Relaxed structures: ScZrRuFe

In ScZrRuFe, one Zr atom in 8 was replaced by Hf or Ta. All runs used one cell of 32 atoms, in which the atoms and the lattice relaxed.

ScZrRuFe (F-43m), relaxed in r2SCAN (our DFT code):
{"group": "F-43m", "cell": {"a": 6.359}, "sites": [["Fe", "4d", 0.25, 0.25, 0.75], ["Ru", "4c", 0.25, 0.25, 0.25], ["Sc", "4a", 0, 0, 0], ["Zr", "4b", 0, 0, 0.5]]}

ScZrRuFe (F-43m), relaxed in SOGGA (VASP):
{"group": "F-43m", "cell": {"a": 6.29}, "sites": [["Fe", "4d", 0.25, 0.25, 0.75], ["Ru", "4c", 0.25, 0.25, 0.25], ["Sc", "4a", 0, 0, 0], ["Zr", "4b", 0, 0, 0.5]]}

ScZrRuFe (F-43m), relaxed in r2SCAN+SOC (our DFT code):
{"group": "F-43m", "cell": {"a": 6.357}, "sites": [["Fe", "4d", 0.25, 0.25, 0.75], ["Ru", "4c", 0.25, 0.25, 0.25], ["Sc", "4a", 0, 0, 0], ["Zr", "4b", 0, 0, 0.5]]}

ScZrRuFe (F-43m), relaxed in HSE06 (our DFT code):
{"group": "F-43m", "cell": {"a": 6.355}, "sites": [["Fe", "4d", 0.25, 0.25, 0.75], ["Ru", "4c", 0.25, 0.25, 0.25], ["Sc", "4a", 0, 0, 0], ["Zr", "4b", 0, 0, 0.5]]}

Hf substituting for Zr in ScZrRuFe (F-43m), 1 in 8, relaxed in r2SCAN (our DFT code):
{"group": "F-43m", "cell": {"a": 12.709}, "sites": [["Fe", "16e", 0.125, 0.125, 0.125], ["Fe", "16e", 0.1253, 0.1253, 0.6253], ["Hf", "4d", 0.25, 0.25, 0.75], ["Ru", "16e", 0.125, 0.125, 0.375], ["Ru", "16e", 0.1253, 0.1253, 0.8747], ["Sc", "4a", 0, 0, 0], ["Sc", "4b", 0, 0, 0.5], ["Sc", "24g", 0.0007, 0.25, 0.75], ["Zr", "4c", 0.25, 0.25, 0.25], ["Zr", "24f", 0, 0, 0.25]]}

Hf substituting for Zr in ScZrRuFe (F-43m), 1 in 8, relaxed in PBEsol (our DFT code):
{"group": "F-43m", "cell": {"a": 12.597}, "sites": [["Fe", "16e", 0.125, 0.125, 0.125], ["Fe", "16e", 0.1252, 0.1252, 0.6252], ["Hf", "4d", 0.25, 0.25, 0.75], ["Ru", "16e", 0.125, 0.125, 0.375], ["Ru", "16e", 0.1252, 0.1252, 0.8748], ["Sc", "4a", 0, 0, 0], ["Sc", "4b", 0, 0, 0.5], ["Sc", "24g", 0.0006, 0.25, 0.75], ["Zr", "4c", 0.25, 0.25, 0.25], ["Zr", "24f", 0, 0, 0.25]]}

Hf substituting for Zr in ScZrRuFe (F-43m), 1 in 8, relaxed in SOGGA (VASP):
{"group": "F-43m", "cell": {"a": 12.571}, "sites": [["Fe", "16e", 0.125, 0.125, 0.125], ["Fe", "16e", 0.1252, 0.1252, 0.6252], ["Hf", "4d", 0.25, 0.25, 0.75], ["Ru", "16e", 0.125, 0.125, 0.375], ["Ru", "16e", 0.1253, 0.1253, 0.8747], ["Sc", "4a", 0, 0, 0], ["Sc", "4b", 0, 0, 0.5], ["Sc", "24g", 0.0006, 0.25, 0.75], ["Zr", "4c", 0.25, 0.25, 0.25], ["Zr", "24f", 0, 0, 0.25]]}

Hf substituting for Zr in ScZrRuFe (F-43m), 1 in 8, relaxed in r2SCAN+SOC (our DFT code):
{"group": "F-43m", "cell": {"a": 12.705}, "sites": [["Fe", "16e", 0.125, 0.125, 0.125], ["Fe", "16e", 0.1254, 0.1254, 0.6254], ["Hf", "4d", 0.25, 0.25, 0.75], ["Ru", "16e", 0.125, 0.125, 0.375], ["Ru", "16e", 0.1253, 0.1253, 0.8747], ["Sc", "4a", 0, 0, 0], ["Sc", "4b", 0, 0, 0.5], ["Sc", "24g", 0.0007, 0.25, 0.75], ["Zr", "4c", 0.25, 0.25, 0.25], ["Zr", "24f", 0, 0, 0.25]]}

Hf substituting for Zr in ScZrRuFe (F-43m), 1 in 8, relaxed in HSE06 (our DFT code):
{"group": "F-43m", "cell": {"a": 12.704}, "sites": [["Fe", "16e", 0.125, 0.125, 0.125], ["Fe", "16e", 0.1252, 0.1252, 0.6252], ["Hf", "4d", 0.25, 0.25, 0.75], ["Ru", "16e", 0.125, 0.125, 0.375], ["Ru", "16e", 0.1251, 0.1251, 0.8749], ["Sc", "4a", 0, 0, 0], ["Sc", "4b", 0, 0, 0.5], ["Sc", "24g", 0.0005, 0.25, 0.75], ["Zr", "4c", 0.25, 0.25, 0.25], ["Zr", "24f", 0, 0, 0.25]]}

Ta substituting for Zr in ScZrRuFe (F-43m), 1 in 8, relaxed in r2SCAN (our DFT code):
{"group": "F-43m", "cell": {"a": 12.686}, "sites": [["Fe", "16e", 0.1245, 0.1245, 0.1245], ["Fe", "16e", 0.1281, 0.1281, 0.6281], ["Ru", "16e", 0.1248, 0.1248, 0.3752], ["Ru", "16e", 0.1273, 0.1273, 0.8727], ["Sc", "4a", 0, 0, 0], ["Sc", "4b", 0, 0, 0.5], ["Sc", "24g", 0.0011, 0.25, 0.75], ["Ta", "4d", 0.25, 0.25, 0.75], ["Zr", "4c", 0.25, 0.25, 0.25], ["Zr", "24f", 0, 0, 0.2497]]}

Ta substituting for Zr in ScZrRuFe (F-43m), 1 in 8, relaxed in PBEsol (our DFT code):
{"group": "F-43m", "cell": {"a": 12.574}, "sites": [["Fe", "16e", 0.1245, 0.1245, 0.1245], ["Fe", "16e", 0.1281, 0.1281, 0.6281], ["Ru", "16e", 0.1248, 0.1248, 0.3752], ["Ru", "16e", 0.1271, 0.1271, 0.8729], ["Sc", "4a", 0, 0, 0], ["Sc", "4b", 0, 0, 0.5], ["Sc", "24g", 0.001, 0.25, 0.75], ["Ta", "4d", 0.25, 0.25, 0.75], ["Zr", "4c", 0.25, 0.25, 0.25], ["Zr", "24f", 0, 0, 0.2496]]}

Ta substituting for Zr in ScZrRuFe (F-43m), 1 in 8, relaxed in SOGGA (VASP):
{"group": "F-43m", "cell": {"a": 12.549}, "sites": [["Fe", "16e", 0.1246, 0.1246, 0.1246], ["Fe", "16e", 0.128, 0.128, 0.628], ["Ru", "16e", 0.1248, 0.1248, 0.3752], ["Ru", "16e", 0.127, 0.127, 0.873], ["Sc", "4a", 0, 0, 0], ["Sc", "4b", 0, 0, 0.5], ["Sc", "24g", 0.001, 0.25, 0.75], ["Ta", "4d", 0.25, 0.25, 0.75], ["Zr", "4c", 0.25, 0.25, 0.25], ["Zr", "24f", 0, 0, 0.2496]]}

Ta substituting for Zr in ScZrRuFe (F-43m), 1 in 8, relaxed in r2SCAN+SOC (our DFT code):
{"group": "F-43m", "cell": {"a": 12.681}, "sites": [["Fe", "16e", 0.1245, 0.1245, 0.1245], ["Fe", "16e", 0.1281, 0.1281, 0.6281], ["Ru", "16e", 0.1248, 0.1248, 0.3752], ["Ru", "16e", 0.1273, 0.1273, 0.8727], ["Sc", "4a", 0, 0, 0], ["Sc", "4b", 0, 0, 0.5], ["Sc", "24g", 0.0012, 0.25, 0.75], ["Ta", "4d", 0.25, 0.25, 0.75], ["Zr", "4c", 0.25, 0.25, 0.25], ["Zr", "24f", 0, 0, 0.2496]]}

Ta substituting for Zr in ScZrRuFe (F-43m), 1 in 8, relaxed in HSE06 (our DFT code):
{"group": "F-43m", "cell": {"a": 12.676}, "sites": [["Fe", "16e", 0.1246, 0.1246, 0.1246], ["Fe", "16e", 0.1277, 0.1277, 0.6277], ["Ru", "16e", 0.1249, 0.1249, 0.3751], ["Ru", "16e", 0.1275, 0.1275, 0.8725], ["Sc", "4a", 0, 0, 0], ["Sc", "4b", 0, 0, 0.5], ["Sc", "24g", 0.0008, 0.25, 0.75], ["Ta", "4d", 0.25, 0.25, 0.75], ["Zr", "4c", 0.25, 0.25, 0.25], ["Zr", "24f", 0, 0, 0.2498]]}
